Relaxed structures: TiGe

The outermost plane of Ti on both faces of a (001) film of TiGe was replaced by Si, Zr or Hf. The film has 10 atoms in its cell. They relaxed, at the in-plane lattice that an earlier step gave it.

A (001) film of TiGe, about 9 Å thick, relaxed in PBEsol:
10
Lattice="5.0881 0 0 -1.2553 3.3464 0 0 0 20.3428" pbc="T T F"
Ge 3.801 1.426 6.317
Ti 1.262 0.473 6.688
Ti 2.549 2.865 8.261
Ge 0.127 1.956 8.365
Ti 1.179 0.442 10.171
Ge 3.548 1.331 10.171
Ge 0.127 1.956 11.978
Ti 2.549 2.865 12.082
Ti 1.262 0.473 13.654
Ge 3.801 1.426 14.026

A (001) film of TiGe, about 9 Å thick, relaxed in r2SCAN:
10
Lattice="5.0881 0 0 -1.2553 3.3464 0 0 0 20.3428" pbc="T T F"
Ge 3.794 1.423 6.281
Ti 1.244 0.467 6.644
Ti 2.56 2.869 8.237
Ge 0.135 1.959 8.347
Ti 1.181 0.443 10.171
Ge 3.558 1.335 10.171
Ge 0.135 1.959 11.996
Ti 2.56 2.869 12.106
Ti 1.244 0.467 13.699
Ge 3.794 1.423 14.062

A (001) film of TiGe, about 9 Å thick, with Si for the outermost Ti, relaxed in PBEsol:
10
Lattice="5.0881 0 0 -1.2553 3.3464 0 0 0 20.7082" pbc="T T F"
Ge 3.868 1.451 6.221
Si 1.611 0.604 7.008
Ge -0.032 1.897 8.466
Ti 2.436 2.822 8.48
Ti 1.028 0.386 10.354
Ge 3.411 1.279 10.354
Ge -0.032 1.897 12.242
Ti 2.436 2.822 12.228
Si 1.611 0.604 13.7
Ge 3.868 1.451 14.487

A (001) film of TiGe, about 9 Å thick, with Si for the outermost Ti, relaxed in r2SCAN:
10
Lattice="5.0881 0 0 -1.2553 3.3464 0 0 0 20.7082" pbc="T T F"
Ge 3.829 1.436 6.203
Si 1.619 0.607 6.997
Ge -0.018 1.902 8.433
Ti 2.443 2.825 8.462
Ti 1.034 0.388 10.354
Ge 3.425 1.285 10.354
Ti 2.443 2.825 12.246
Ge -0.018 1.902 12.275
Si 1.619 0.607 13.711
Ge 3.829 1.436 14.506

A (001) film of TiGe, about 9 Å thick, with Zr for the outermost Ti, relaxed in PBEsol:
10
Lattice="5.0881 0 0 -1.2553 3.3464 0 0 0 20.7082" pbc="T T F"
Ge 3.766 1.413 6.466
Zr 1.267 0.475 6.706
Ti 2.569 2.872 8.446
Ge 0.13 1.958 8.561
Ti 1.19 0.446 10.354
Ge 3.55 1.332 10.354
Ge 0.13 1.958 12.147
Ti 2.569 2.872 12.263
Zr 1.267 0.475 14.002
Ge 3.766 1.413 14.242

A (001) film of TiGe, about 9 Å thick, with Zr for the outermost Ti, relaxed in r2SCAN:
10
Lattice="5.0881 0 0 -1.2553 3.3464 0 0 0 20.7082" pbc="T T F"
Ge 3.753 1.408 6.424
Zr 1.253 0.47 6.661
Ti 2.58 2.877 8.422
Ge 0.137 1.96 8.544
Ti 1.197 0.449 10.354
Ge 3.562 1.336 10.354
Ge 0.137 1.96 12.164
Ti 2.58 2.877 12.286
Zr 1.253 0.47 14.047
Ge 3.753 1.408 14.285

A (001) film of TiGe, about 9 Å thick, with Hf for the outermost Ti, relaxed in PBEsol:
10
Lattice="5.0881 0 0 -1.2553 3.3464 0 0 0 20.7082" pbc="T T F"
Ge 3.788 1.421 6.434
Hf 1.285 0.482 6.751
Ti 2.56 2.869 8.425
Ge 0.117 1.952 8.572
Ti 1.176 0.441 10.354
Ge 3.531 1.324 10.354
Ge 0.117 1.952 12.136
Ti 2.56 2.869 12.283
Hf 1.285 0.482 13.958
Ge 3.788 1.421 14.274

A (001) film of TiGe, about 9 Å thick, with Hf for the outermost Ti, relaxed in r2SCAN:
10
Lattice="5.0881 0 0 -1.2553 3.3464 0 0 0 20.7082" pbc="T T F"
Ge 3.771 1.415 6.39
Hf 1.266 0.475 6.709
Ti 2.573 2.874 8.401
Ge 0.127 1.956 8.554
Ti 1.185 0.445 10.354
Ge 3.546 1.33 10.354
Ge 0.127 1.956 12.154
Ti 2.573 2.874 12.307
Hf 1.266 0.475 13.999
Ge 3.771 1.415 14.318
